Trigonal LaZrAg2Sb2 from first principles

This crystal was modelled from LaZrPd2Sb2 (P-3m1) by replacing Pd by Ag.

How was it computed?
We optimised the atoms and lattice with plane-wave r2SCAN, keeping the symmetry. For comparison we relaxed it with the hybrid HSE06.

Computing times, on virtual CPUs of a shared AMD EPYC server
Method | k-points | One run
r2SCAN | 9×9×5 | 46 s on 1 CPU
r2SCAN+SOC | 9×9×5 | 64 s on 2 CPUs
HSE06 | 7×7×4 | 35 s on 4 CPUs
One run is the wall time to compute the 6-atom cell from scratch, at fixed geometry with those k-points, plus any analysis of its bands, orbitals and charges, which differs between methods.

A machine-learned potential finds that this structure, once disturbed, distorts and gains at least 17 meV per atom. The plasma energy is the unscreened one, from the bands' slopes on the Fermi surface, which was sampled on a fine grid of its own, and not on the k-mesh. It is not the plasmon's energy, which is shifted by transitions between bands. Among metals that have been measured, Drude fits to optical data mostly come within 10% of such values for simple and noble metals. They are up to about 40% lower for transition metals and their compounds, and lower still for strongly correlated ones. The mean over directions is a root mean square. The product ρλ of resistivity and mean free path follows from the Fermi surface alone, which was sampled on a fine grid of its own, and not on the k-mesh. It assumes one mean free path λ for all electrons, and gives neither ρ nor λ by itself. The smaller it is, the less resistivity a thin film's or wire's surfaces add. As a guide to real films it is rough: among metals that have been measured, fits to resistivity against thickness match it for some, and are larger for most, at times tenfold. The mean over directions is a harmonic one, and can be far from the value in any one direction: here the values in the basal plane and along c differ by a factor of up to 2.0. HSE06 tends to make a metal's bands too wide and its moments too large, so a GGA is often nearer to measurement.

Where are the atoms?
The crystal is trigonal (P-3m1). Its primitive cell in POSCAR format:
LaZrAg2Sb2
1.0
4.6598 0 0
-2.3299 4.0355 0
0 0 7.6308
Zr Ag Sb La
1 2 2 1
Direct
0 0 0.5
0.3333 0.6667 0.3194
0.6667 0.3333 0.6806
0.3333 0.6667 0.746
0.6667 0.3333 0.254
0 0 0

What is known of its stability?
At 0 K, PBEsol in a DFT program finds no imaginary vibration at the zone centre, though the machine-learned potential SevenNet-0 finds a vibration that is very soft or unstable.

What does the calculation predict?
Formation energy (eV/atom): r2SCAN gives −0.538, HSE06 gives −0.565
Volume per atom (Å³): r2SCAN gives 23.92, HSE06 gives 23.74
Drude plasma energy (mean over directions), in eV: r2SCAN gives 3.08
Resistivity times mean free path, ρλ (mean over directions), in 10⁻¹⁶ Ω m²: r2SCAN gives 22.5

It has no band gap in r2SCAN. It has none in HSE06 either.